Relaxed structures: In5PAs4

Films of In5PAs4 with (100) faces were cut to different thicknesses. Each has the bulk's composition, and bare surfaces. Indices refer to the conventional cell of the ordered crystal (I-4m2). On the cubic axes of the simpler crystal in which P and As aren't told apart, (100) is of the type {110}. The in-plane lattice was held at the bulk's, and all atoms relaxed.

The (100) surface of In5PAs4 (I-4m2), 4.3 Å film, relaxed in PBE (VASP):
20
Lattice="4.3489 0 0 0 30.6426 0 0 0 15.1745" pbc="T T F"
As 0 1.687 6.127
As 0 14.055 6.125
As 0 20.039 6.216
As 0 26.373 6.194
P 0 7.911 6.513
In 2.174 2.796 7.175
In 2.174 15.123 7.22
In 2.174 21.19 7.2
In 2.174 27.422 7.299
In 2.174 8.956 7.409
In 0 24.277 7.766
In 0 12.1 7.876
In 0 5.869 7.974
In 0 18.117 7.999
In 0 30.444 7.954
P 2.174 23.233 8.661
As 2.174 4.718 8.959
As 2.174 11.051 8.981
As 2.174 17.008 9.048
As 2.174 29.377 9.05

The (100) surface of In5PAs4 (I-4m2), 6.5 Å film, relaxed in PBE (VASP):
30
Lattice="4.3489 0 0 0 30.6426 0 0 0 17.3489" pbc="T T F"
As 0 1.474 6.231
As 0 13.765 6.236
As 0 19.979 6.236
As 0 25.929 6.232
P 0 7.645 6.348
In 2.174 2.842 6.867
In 2.174 8.91 6.889
In 2.174 15.132 6.879
In 2.174 21.331 6.902
In 2.174 27.292 6.875
In 0 0.259 8.674
As 2.174 4.823 8.674
In 0 6.43 8.674
As 2.174 10.921 8.674
In 0 12.541 8.674
As 2.174 17.127 8.674
In 0 18.749 8.674
P 2.174 23.214 8.674
In 0 24.711 8.674
As 2.174 29.283 8.674
In 2.174 21.331 10.446
In 2.174 2.842 10.481
In 2.174 8.91 10.46
In 2.174 15.132 10.47
In 2.174 27.292 10.474
P 0 7.645 11.001
As 0 1.474 11.118
As 0 13.765 11.113
As 0 19.979 11.113
As 0 25.929 11.117

The (100) surface of In5PAs4 (I-4m2), 8.7 Å film, relaxed in PBE (VASP):
40
Lattice="4.3489 0 0 0 30.6426 0 0 0 19.5234" pbc="T T F"
As 0 1.498 6.192
As 0 13.779 6.166
As 0 20.015 6.245
P 0 7.639 6.291
As 0 25.924 6.268
In 2.174 8.848 6.948
In 2.174 2.792 6.982
In 2.174 15.057 6.982
In 2.174 21.269 7.101
In 2.174 27.223 7.052
In 0 0.149 8.514
In 0 6.327 8.516
In 0 12.402 8.469
In 0 18.58 8.514
In 0 24.595 8.603
As 2.174 4.77 8.734
As 2.174 10.842 8.685
As 2.174 17.019 8.753
P 2.174 23.145 8.83
As 2.174 29.232 8.774
P 0 7.824 10.694
As 0 13.911 10.75
As 0 1.698 10.77
As 0 20.092 10.79
As 0 26.163 10.839
In 2.174 9.274 10.921
In 2.174 3.259 11.009
In 2.174 15.471 11.009
In 2.174 21.648 11.008
In 2.174 27.723 11.054
In 0 5.948 12.422
In 0 11.902 12.471
In 0 18.114 12.541
In 0 30.378 12.541
In 0 24.169 12.576
P 2.174 22.961 13.233
As 2.174 4.694 13.278
As 2.174 10.602 13.255
As 2.174 16.819 13.332
As 2.174 29.1 13.358
